Relaxed structures: TiNbNi2Zn2

In TiNbNi2Zn2, every Zn atom was replaced by Cu or Cd. Each began in the structure of TiNbNi2Zn2, and the atoms and the lattice relaxed within its symmetry.

TiNbNi2Zn2 (P-3m1), relaxed in r2SCAN (VASP):
{"group": "P-3m1", "cell": {"a": 4.256, "c": 5.134}, "sites": [["Nb", "1b", 0, 0, 0.5], ["Ni", "2d", "1/3", "2/3", 0.2551], ["Ti", "1a", 0, 0, 0], ["Zn", "2d", "1/3", "2/3", 0.7586]]}

TiNbNi2Cu2 (P-3m1), relaxed in PBEsol (VASP):
{"group": "P-3m1", "cell": {"a": 4.142, "c": 5.12}, "sites": [["Cu", "2d", "1/3", "2/3", 0.7686], ["Nb", "1b", 0, 0, 0.5], ["Ni", "2d", "1/3", "2/3", 0.2629], ["Ti", "1a", 0, 0, 0]]}

TiNbNi2Cd2 (P-3m1), relaxed in PBEsol (VASP):
{"group": "P-3m1", "cell": {"a": 4.455, "c": 5.257}, "sites": [["Cd", "2d", "1/3", "2/3", 0.7645], ["Nb", "1b", 0, 0, 0.5], ["Ni", "2d", "1/3", "2/3", 0.2653], ["Ti", "1a", 0, 0, 0]]}

TiNbNi2Cu2 (P-3m1), held on the lattice of TiNbNi2Zn2, relaxed in r2SCAN (VASP):
{"group": "P-3m1", "cell": {"a": 4.256, "c": 5.134}, "sites": [["Cu", "2d", "1/3", "2/3", 0.7777], ["Nb", "1b", 0, 0, 0.5], ["Ni", "2d", "1/3", "2/3", 0.2757], ["Ti", "1a", 0, 0, 0]]}

TiNbNi2Cu2 (P-3m1), held on the lattice of TiNbNi2Zn2, relaxed in PBEsol (VASP):
{"group": "P-3m1", "cell": {"a": 4.231, "c": 5.098}, "sites": [["Cu", "2d", "1/3", "2/3", 0.7727], ["Nb", "1b", 0, 0, 0.5], ["Ni", "2d", "1/3", "2/3", 0.2705], ["Ti", "1a", 0, 0, 0]]}
